Te4TiGeO12 (P-1)

Te4TiGeO12 was built from Te2GeO6 (P21/c) by replacing 50% of the Ge by Ti in an ordered pattern.

Method
We optimised the atoms and lattice with plane-wave PBEsol in VASP, keeping the symmetry. We then ran the hybrid HSE06 (VASP) on the result. For comparison we relaxed it with the machine-learned potential SevenNet-0.

Computing times, on virtual CPUs of a shared server
Method | k-points | One run
PBEsol (VASP) | 5×3×3 | 5.8 min on 2 CPUs
HSE06 (VASP) | 3×2×2 | 6.9 min on 16 CPUs
SevenNet-0 | n/a | under 1 s on 1 CPU
One run is the wall time to compute the 18-atom cell from scratch, at fixed geometry with those k-points, plus any analysis of its bands, orbitals and charges, which differs between methods.

The HSE06 k-mesh misses a band edge, which was reached by a step of 0.11 eV along the PBEsol bands. Spin-orbit coupling is left out of the properties listed below, though the crystal holds Te.

Structure
data_Te4TiGeO12
_symmetry_space_group_name_H-M 'P-1'
_symmetry_Int_Tables_number 2
_cell_length_a 5.305
_cell_length_b 6.947
_cell_length_c 7.518
_cell_angle_alpha 90.33
_cell_angle_beta 91.45
_cell_angle_gamma 90.99
loop_
_atom_site_label
_atom_site_fract_x
_atom_site_fract_y
_atom_site_fract_z
O1 0.5624 0.5771 0.2382
O2 0.3128 0.2809 0.0794
O3 0.1784 0.777 0.4059
O4 0.9378 0.0895 0.2581
O5 0.2001 0.6485 0.0038
O6 0.3122 0.1512 0.5048
Ti1 0 0 0.5
Ge1 0.5 0.5 0
Te1 0.5237 0.1614 0.7147
Te2 0.0208 0.3489 0.2052

Stability
At 0 K, SevenNet-0 finds no imaginary vibration in a supercell of 72 atoms.

Properties
Property | Method and value
Band gap (eV) | PBEsol gives 3.01, HSE06 gives 4.55
Formation energy (eV/atom) | PBEsol gives −1.548, SevenNet-0 gives −1.509
Volume per atom (Å³) | PBEsol gives 15.38, SevenNet-0 gives 16.53
Bulk modulus (GPa) | SevenNet-0 gives 22

In PBEsol the gap is indirect; the valence edge is mainly O p; the conduction edge is mainly Ti d. TASK in the program GPAW has no result, as it didn't converge within the allowed steps.